Relaxed structures: MoIrSi

In MoIrSi, every Ir atom was replaced by V, Ni, Ru or Pt. Each began in the structure of MoIrSi, and the atoms and the lattice relaxed within its symmetry.

MoIrSi (F-43m), relaxed in LDA (VASP):
{"group": "F-43m", "cell": {"a": 5.786}, "sites": [["Ir", "4a", 0, 0, 0], ["Mo", "4d", 0.25, 0.25, 0.75], ["Si", "4c", 0.25, 0.25, 0.25]]}

MoVSi (F-43m), unstable to distortion according to a learned potential, relaxed in PBEsol (GPAW):
{"group": "F-43m", "cell": {"a": 5.771}, "sites": [["Mo", "4d", 0.25, 0.25, 0.75], ["Si", "4c", 0.25, 0.25, 0.25], ["V", "4a", 0, 0, 0]]}

MoPtSi (F-43m), unstable to distortion according to a learned potential, relaxed in PBEsol (GPAW):
{"group": "F-43m", "cell": {"a": 5.867}, "sites": [["Mo", "4d", 0.25, 0.25, 0.75], ["Pt", "4a", 0, 0, 0], ["Si", "4c", 0.25, 0.25, 0.25]]}

MoPtSi (F-43m), unstable to distortion according to a learned potential, relaxed in LDA (VASP):
{"group": "F-43m", "cell": {"a": 5.842}, "sites": [["Mo", "4d", 0.25, 0.25, 0.75], ["Pt", "4a", 0, 0, 0], ["Si", "4c", 0.25, 0.25, 0.25]]}

MoPtSi (F-43m), unstable to distortion according to a learned potential, relaxed in r2SCAN (VASP):
{"group": "F-43m", "cell": {"a": 5.893}, "sites": [["Mo", "4d", 0.25, 0.25, 0.75], ["Pt", "4a", 0, 0, 0], ["Si", "4c", 0.25, 0.25, 0.25]]}

MoNiSi (F-43m), held on the lattice of MoIrSi, spin-polarized, relaxed in PBEsol (GPAW):
{"group": "F-43m", "cell": {"a": 5.803}, "sites": [["Mo", "4d", 0.25, 0.25, 0.75], ["Ni", "4a", 0, 0, 0], ["Si", "4c", 0.25, 0.25, 0.25]]}
